Relaxed structures: InAs

Films of InAs with (110) faces were cut to different thicknesses. Each has the bulk's composition, and bare surfaces. The in-plane lattice was held at the bulk's, and all atoms relaxed.

The (110) surface of InAs (F-43m), 4.3 Å film, relaxed in PBEsol (VASP):
4
Lattice="6.0916 0 0 0 4.3074 0 0 0 15.1538" pbc="T T F"
As 2.818 2.154 6.218
In 1.75 0 7.269
In 4.796 2.154 7.884
As 5.864 0 8.936

The (110) surface of InAs (F-43m), 8.6 Å film, relaxed in PBEsol (VASP):
8
Lattice="6.0916 0 0 0 4.3074 0 0 0 19.4614" pbc="T T F"
As 3.067 2.154 6.219
In 1.814 0 7.032
In 4.41 2.154 8.498
As 5.938 0 8.743
As 2.892 2.154 10.718
In 1.364 0 10.963
In 4.86 2.154 12.429
As 0.022 0 13.243

The (110) surface of InAs (F-43m), 12.9 Å film, relaxed in PBEsol (VASP):
12
Lattice="6.0916 0 0 0 4.3074 0 0 0 23.7689" pbc="T T F"
As 3.127 2.154 6.229
In 1.863 0 7.012
In 4.45 2.154 8.527
As 5.973 0 8.709
As 2.959 2.154 10.742
In 1.425 0 10.876
In 4.471 2.154 12.892
As 6.005 0 13.027
As 2.927 2.154 15.06
In 1.404 0 15.242
In 4.909 2.154 16.757
As 0.082 0 17.54

The (110) surface of InAs (F-43m), 17.2 Å film, relaxed in PBEsol (VASP):
16
Lattice="6.0916 0 0 0 4.3074 0 0 0 28.0765" pbc="T T F"
As 3.159 2.154 6.235
In 1.891 0 7.007
In 4.47 2.154 8.54
As 5.996 0 8.698
As 2.986 2.154 10.759
In 1.452 0 10.858
In 4.491 2.154 12.921
As 6.014 0 12.996
As 2.968 2.154 15.08
In 1.445 0 15.155
In 4.497 2.154 17.218
As 6.032 0 17.318
As 2.95 2.154 19.378
In 1.424 0 19.536
In 4.936 2.154 21.069
As 0.113 0 21.842
